Relaxed structures: VCl3

Sheets with different numbers of (001) layers were taken from layered VCl3, stacked as in the bulk. Each sheet stands free in vacuum, and its atoms and in-plane lattice relaxed.

VCl3 (C2/m), spin-polarized, relaxed in rVV10:
{"group": "C2/m", "cell": {"a": 6.046, "b": 10.298, "c": 6.12, "beta": 109.51}, "sites": [["Cl", "4i", 0.2333, 0, 0.2486], ["Cl", "8j", 0.2497, 0.3268, 0.2329], ["V", "4g", 0, 0.1619, 0]]}

A sheet of VCl3 (C2/m), 1 layer, spin-polarized, relaxed in rVV10:
8
Lattice="5.9737 0.0042 0 -2.9051 5.2197 0 0 0 15.8719" pbc="T T F"
Cl 2.615 4.451 6.496
Cl 2.551 0.811 6.59
Cl -0.534 2.623 6.59
V 4.541 0.846 7.936
V -1.472 4.378 7.936
Cl 3.602 2.601 9.282
Cl 0.518 4.413 9.282
Cl 0.454 0.773 9.376

A sheet of VCl3 (C2/m), 1 layer, spin-polarized, relaxed in r2SCAN+D3(BJ) (doubtful):
8
Lattice="6.0166 -0.0453 0 -2.9692 5.2331 0 0 0 15.8719" pbc="T T F"
Cl 2.558 0.771 6.587
Cl -0.572 2.61 6.587
Cl 2.585 4.4 6.588
V 4.519 0.834 7.936
V -1.472 4.353 7.936
Cl 0.463 0.787 9.284
Cl 3.619 2.578 9.284
Cl 0.49 4.416 9.284

A sheet of VCl3 (C2/m), 2 layers, spin-polarized, relaxed in rVV10:
16
Lattice="5.972 0.0007 0 -2.9073 5.2165 0 0 0 21.6416" pbc="T T F"
Cl 2.613 4.448 6.491
Cl 2.552 0.815 6.58
Cl -0.531 2.626 6.58
V 4.539 0.85 7.928
V -1.468 4.378 7.928
Cl 3.598 2.602 9.271
Cl 0.52 4.41 9.271
Cl 0.459 0.781 9.364
Cl 1.569 2.671 12.278
Cl 4.401 0.851 12.371
Cl -1.4 4.259 12.371
V 3.461 2.603 13.714
V 0.588 4.29 13.714
Cl 2.558 0.826 15.061
Cl -0.524 2.637 15.061
Cl 2.479 4.221 15.151

A sheet of VCl3 (C2/m), 2 layers, spin-polarized, relaxed in r2SCAN+D3(BJ) (doubtful: this method may have relaxed the cell to another structure than the given one):
16
Lattice="6.0088 -0.0434 0 -2.9638 5.2272 0 0 0 21.6416" pbc="T T F"
Cl 2.551 0.768 6.57
Cl -0.571 2.602 6.57
Cl 2.581 4.394 6.566
V 4.512 0.829 7.919
V -1.472 4.345 7.919
Cl 0.459 0.781 9.272
Cl 3.605 2.571 9.261
Cl 0.49 4.4 9.261
Cl 4.419 0.816 12.381
Cl 1.556 2.649 12.369
Cl -1.439 4.257 12.381
V 3.512 2.557 13.722
V 0.523 4.313 13.722
Cl 2.586 0.828 15.071
Cl -0.536 2.662 15.071
Cl 2.479 4.22 15.075
